Relaxed structures: TiSi3O8

In TiSi3O8, every Ti atom was replaced by Zr, Sn or Hf. Each began in the structure of TiSi3O8, and the atoms and the lattice relaxed within its symmetry.

TiSi3O8 (P3), relaxed in PBE (VASP):
{"group": "P3", "cell": {"a": 5.275, "c": 8.953}, "sites": [["O", "1b", "1/3", "2/3", 0.2348], ["O", "1c", "2/3", "1/3", 0.7542], ["O", "3d", 0, 0.4617, 0.9935], ["O", "3d", 0.4103, 0.3923, 0.5104], ["Si", "1b", "1/3", "2/3", 0.0528], ["Si", "1c", "2/3", "1/3", 0.5739], ["Si", "1c", "2/3", "1/3", 0.935], ["Ti", "1b", "1/3", "2/3", 0.4376]]}

ZrSi3O8 (P3), relaxed in PBE (VASP) (doubtful):
{"group": "P3", "cell": {"a": 5.332, "c": 9.201}, "sites": [["O", "1b", "1/3", "2/3", 0.2237], ["O", "1c", "2/3", "1/3", 0.7567], ["O", "3d", 0.3965, 0.3636, 0.5181], ["O", "3d", 0.4997, 0, 0.9892], ["Si", "1b", "1/3", "2/3", 0.0468], ["Si", "1c", "2/3", "1/3", 0.581], ["Si", "1c", "2/3", "1/3", 0.9325], ["Zr", "1b", "1/3", "2/3", 0.4375]]}

SnSi3O8 (P3), unstable to distortion according to a learned potential, relaxed in PBE (VASP):
{"group": "P3", "cell": {"a": 5.246, "c": 9.065}, "sites": [["O", "1b", "1/3", "2/3", 0.229], ["O", "1c", "2/3", "1/3", 0.7546], ["O", "3d", 0.0003, 0.4526, 0.9911], ["O", "3d", 0.3777, 0.3412, 0.5138], ["Si", "1b", "1/3", "2/3", 0.0509], ["Si", "1c", "2/3", "1/3", 0.5762], ["Si", "1c", "2/3", "1/3", 0.9331], ["Sn", "1b", "1/3", "2/3", 0.4414]]}

HfSi3O8 (P3), relaxed in PBE (VASP) (doubtful):
{"group": "P3", "cell": {"a": 5.331, "c": 9.165}, "sites": [["Hf", "1b", "1/3", "2/3", 0.4375], ["O", "1b", "1/3", "2/3", 0.225], ["O", "1c", "2/3", "1/3", 0.7563], ["O", "3d", 0.3995, 0.3685, 0.5171], ["O", "3d", 0.4975, 0.4974, 0.9898], ["Si", "1b", "1/3", "2/3", 0.0476], ["Si", "1c", "2/3", "1/3", 0.5799], ["Si", "1c", "2/3", "1/3", 0.9328]]}

ZrSi3O8 (P3), held on the lattice of TiSi3O8, relaxed in PBE (VASP):
{"group": "P3", "cell": {"a": 5.276, "c": 8.953}, "sites": [["O", "1b", "1/3", "2/3", 0.2271], ["O", "1c", "2/3", "1/3", 0.7556], ["O", "3d", 0.3809, 0.3431, 0.5152], ["O", "3d", 0.4531, 0, 0.9904], ["Si", "1b", "1/3", "2/3", 0.0469], ["Si", "1c", "2/3", "1/3", 0.5764], ["Si", "1c", "2/3", "1/3", 0.9345], ["Zr", "1b", "1/3", "2/3", 0.443]]}
